Relaxed structures: Fe2RhAu

One point defect at a time was put into Fe2RhAu: Fe-on-Rh antisite; Au vacancy. The perfect cell has 32 atoms. Its lattice was held, and the atoms relaxed.

Fe2RhAu (P4/mmm), spin-polarized, relaxed in PBEsol:
{"group": "P4/mmm", "cell": {"a": 3.811, "c": 3.722}, "sites": [["Au", "1c", 0.5, 0.5, 0], ["Fe", "2e", 0, 0.5, 0.5], ["Rh", "1a", 0, 0, 0]]}

A neutral Fe-on-Rh antisite in Fe2RhAu (P4/mmm), 32-atom cell, spin-polarized, relaxed in PBEsol:
{"group": "I4/mmm", "cell": {"a": 7.621, "c": 14.886}, "sites": [["Au", "8f", 0.25, 0.25, 0.25], ["Au", "8h", 0.2475, 0.2475, 0], ["Fe", "2a", 0, 0, 0], ["Fe", "16n", 0, 0.2478, 0.1249], ["Fe", "16n", 0, 0.2497, 0.3755], ["Rh", "2b", 0, 0, 0.5], ["Rh", "4c", 0, 0.5, 0], ["Rh", "4d", 0, 0.5, 0.25], ["Rh", "4e", 0, 0, 0.2501]]}

A neutral Fe-on-Rh antisite in Fe2RhAu (P4/mmm), 32-atom cell, spin-polarized, relaxed in r2SCAN (doubtful: the cells may differ in a second way, such as a distortion that only some of them made, so their differences needn't come from the stated change):
{"group": "I4/mmm", "cell": {"a": 7.763, "c": 14.907}, "sites": [["Au", "8f", 0.25, 0.25, 0.25], ["Au", "8h", 0.2466, 0.2466, 0], ["Fe", "2a", 0, 0, 0], ["Fe", "16n", 0, 0.2405, 0.3748], ["Fe", "16n", 0, 0.2589, 0.1254], ["Rh", "2b", 0, 0, 0.5], ["Rh", "4c", 0, 0.5, 0], ["Rh", "4d", 0, 0.5, 0.25], ["Rh", "4e", 0, 0, 0.2378]]}

A neutral Au vacancy in Fe2RhAu (P4/mmm), 32-atom cell, spin-polarized, relaxed in PBEsol:
{"group": "I4/mmm", "cell": {"a": 7.621, "c": 14.886}, "sites": [["Au", "2b", 0, 0, 0.5], ["Au", "4c", 0, 0.5, 0], ["Au", "4d", 0, 0.5, 0.25], ["Au", "4e", 0, 0, 0.2492], ["Fe", "16n", 0, 0.2436, 0.1218], ["Fe", "16n", 0, 0.2505, 0.3751], ["Rh", "8f", 0.25, 0.25, 0.25], ["Rh", "8h", 0.2436, 0.2436, 0]]}

A neutral Au vacancy in Fe2RhAu (P4/mmm), 32-atom cell, spin-polarized, relaxed in r2SCAN:
{"group": "I4/mmm", "cell": {"a": 7.763, "c": 14.907}, "sites": [["Au", "2a", 0, 0, 0], ["Au", "4c", 0, 0.5, 0], ["Au", "4d", 0, 0.5, 0.25], ["Au", "4e", 0, 0, 0.2539], ["Fe", "16n", 0, 0.2447, 0.3794], ["Fe", "16n", 0, 0.249, 0.1258], ["Rh", "8f", 0.25, 0.25, 0.25], ["Rh", "8h", 0.2461, 0.2461, 0.5]]}
